NaSnP (P4/nmm)

This crystal was built from NaZnP (P4/nmm) by replacing Zn by Sn.

How was it computed?
The geometry is from PBEsol (420 eV cutoff) under symmetry constraints. Values from the machine-learned potential MACE-MPA-0 follow a separate relaxation.

Computing times, on virtual CPUs of a shared Intel Xeon (Granite Rapids) server
Method | k-points | One run
PBEsol | 10×10×6 | 85 s on 1 CPU
r2SCAN | 10×10×6 | 74 s on 1 CPU
HSE06 | 6×6×3 | 4.2 min on 1 CPU
MACE-MPA-0 | n/a | under 1 s on 1 CPU
One run is the wall time to compute the 6-atom cell from scratch, at fixed geometry with those k-points, plus any analysis of its bands, orbitals and charges, which differs between methods.

The cell's proportions changed by 50% as it relaxed. A machine-learned potential finds that this structure, once disturbed, distorts and gains at least 165 meV per atom. The density of states is a broadened average over interpolated bands, and can be 20% or more from the value at the Fermi level itself. The formation energy's elemental references include orthorhombic P.

What does the calculation predict?
Formation energy (eV/atom): PBEsol gives −0.081, MACE-MPA-0 gives −0.058
Volume per atom (Å³): PBEsol gives 26.25, MACE-MPA-0 gives 27.68
Density of states at E_F (states/eV per atom): PBEsol gives 0.46
Highest phonon at Γ (cm⁻¹): PBEsol gives 239, MACE-MPA-0 gives 250

It has no band gap in PBEsol, and the states at the Fermi level are mainly Sn p and P p.

What has been measured?
A sample of this composition has been made, with a cell that fits P63mc (Arguilla et al., 2017).

What is known of its stability?
At 0 K, PBEsol finds almost no stiffness against one strain.

Where are the atoms?
The crystal is tetragonal (P4/nmm). Its primitive cell in JSON:
{"lattice_angstrom": [[5.1698, 0.0, 0.0], [0.0, 5.1698, 0.0], [0.0, 0.0, 5.8931]], "species": ["Na", "Na", "P", "P", "Sn", "Sn"], "fractional": [[0.0, 0.5, 0.6347], [0.5, 0.0, 0.3653], [0.5, 0.0, 0.8392], [0.0, 0.5, 0.1608], [0.0, 0.0, 0.0], [0.5, 0.5, 0.0]]}